Hexagonal BaSnS3 from first principles

This crystal was derived from BaZrSe3 (P63/mmc) by replacing Se by S, then replacing Zr by Sn.

How was it computed?
PBE: plane-wave DFT, gave the structure
HSE06+D3(BJ): hybrid DFT, at the PBE geometry
MACE-MPA-0: machine-learned potential, relaxed for itself
r2SCAN: meta-GGA DFT, relaxed for itself

Computing times, on virtual CPUs of a shared Intel Xeon (Granite Rapids) server
Method | k-points | One run
PBE | 5×5×5 | 25 s on 1 CPU
r2SCAN | 5×5×5 | 31 s on 1 CPU
HSE06+D3(BJ) | 3×3×3 | 93 s on 2 CPUs
MACE-MPA-0 | n/a | under 1 s on 1 CPU
One run is the wall time to compute the 10-atom cell from scratch, at fixed geometry with those k-points, plus any analysis of its bands, orbitals and charges, which differs between methods.

A machine-learned potential finds that this structure, once disturbed, distorts and gains at least 42 meV per atom. The formation energy's elemental references include the S8 molecule. In PBE, the conduction edge lies off the points of symmetry and was only roughly located, which at times puts the electron mass 10% or more off.

Where are the atoms?
The crystal is hexagonal (P63/mmc). Its primitive cell in extended XYZ format, in Å:
10
Lattice="6.9511 0 0 -3.4755 6.0198 0 0 0 6.3562" pbc="T T T"
S 3.476 3.997 4.767
S 1.752 1.012 4.767
S 5.199 1.012 4.767
S 0 2.023 1.589
S 1.723 5.008 1.589
S -1.723 5.008 1.589
Sn 0 0 0
Sn 0 0 3.178
Ba 3.476 2.007 1.589
Ba 0 4.013 4.767

What is known of its stability?
At 0 K, PBE finds it unstable against strain.

What does the calculation predict?
Property | PBE | HSE06+D3(BJ) | MACE-MPA-0 | r2SCAN
Band gap (eV) | 0.47 | 1.32 | n/a | 0.84
Formation energy (eV/atom) | −1.035 | n/a | −1.039 | −1.261
Volume per atom (Å³) | 26.60 | n/a | 26.61 | 26.15
Harmonic-mean electron mass (m_e) | 0.650 | n/a | n/a | 0.677
Harmonic-mean hole mass (m_e) | 0.63 | n/a | n/a | 0.64
Highest TO phonon at Γ (cm⁻¹) | 329 | n/a | 321 | n/a

In PBE the gap is indirect; the valence edge is mainly S p; the conduction edge is mainly Sn s and S p.